Tetragonal NaLiTa2O6 from first principles

This crystal was derived from KLiTa2O6 (Cmmm; itself made from LiTaO3 by substitution) by replacing K by Rb, then replacing Rb by Na.

How was it computed?
PBEsol: plane-wave DFT (VASP), gave the structure
HSE06@PBE: hybrid DFT (GPAW), at the PBEsol geometry
SevenNet-0: machine-learned potential, relaxed for itself
r2SCAN: meta-GGA DFT (VASP), relaxed for itself

Computing times, on virtual CPUs of a shared server
Method | k-points | One run
PBEsol (VASP) | 5×5×7 | not given
r2SCAN (VASP) | 5×5×7 | not given
HSE06@PBE (GPAW) | 3×3×4 | 1.7 min on 4 CPUs
SevenNet-0 | n/a | under 1 s on 1 CPU
One run is the wall time to compute the 10-atom cell from scratch, at fixed geometry with those k-points, plus any analysis of its bands, orbitals and charges, which differs between methods.

A machine-learned potential finds that this structure, once disturbed, distorts and gains at least 60 meV per atom.

Where are the atoms?
The crystal is tetragonal (P4/mmm). Its primitive cell in POSCAR format:
NaLiTa2O6
1.0
3.9408 -3.9408 0
3.9408 3.9408 0
0 0 3.9406
Li O Na Ta
1 6 1 2
Direct
0.5 0.5 0.5
0 0.5 0.5
0.7494 0.2506 0
0.7494 0.7494 0
0.5 0 0.5
0.2506 0.2506 0
0.2506 0.7494 0
0 0 0.5
0 0.5 0
0.5 0 0

Ta has 6 O at 1.97 Å.

What does the calculation predict?
Property | Method and value
Band gap (eV) | PBEsol gives 2.26, HSE06@PBE gives 4.12, r2SCAN gives 2.79
Formation energy (eV/atom) | PBEsol gives −2.674, SevenNet-0 gives −2.636
Volume per atom (Å³) | PBEsol gives 12.24, SevenNet-0 gives 12.54, r2SCAN gives 12.25
Mean electronic permittivity | PBEsol gives 5.28
Highest TO phonon at Γ (cm⁻¹) | PBEsol gives 952, SevenNet-0 gives 930

In PBEsol the gap is nearly direct; the valence edge is mainly O p; the conduction edge is mainly Ta d.

What is known of its stability?
At 0 K, PBEsol finds it unstable, with imaginary vibration at the zone centre (down to 203i cm⁻¹).